Relaxed structures: SnGe2Si5

In SnGe2Si5, every Sn atom was replaced by C or Pb. Each began in the structure of SnGe2Si5, and the atoms and the lattice relaxed within its symmetry.

CGe2Si5 (R3m), relaxed in PBE (VASP):
{"group": "R3m", "cell": {"a": 3.739, "c": 36.926}, "sites": [["C", "3a", 0, 0, 0.8145], ["Ge", "3a", 0, 0, 0.3116], ["Ge", "3a", 0, 0, 0.3783], ["Si", "3a", 0, 0, 0.0693], ["Si", "3a", 0, 0, 0.133], ["Si", "3a", 0, 0, 0.5566], ["Si", "3a", 0, 0, 0.6203], ["Si", "3a", 0, 0, 0.8664]]}
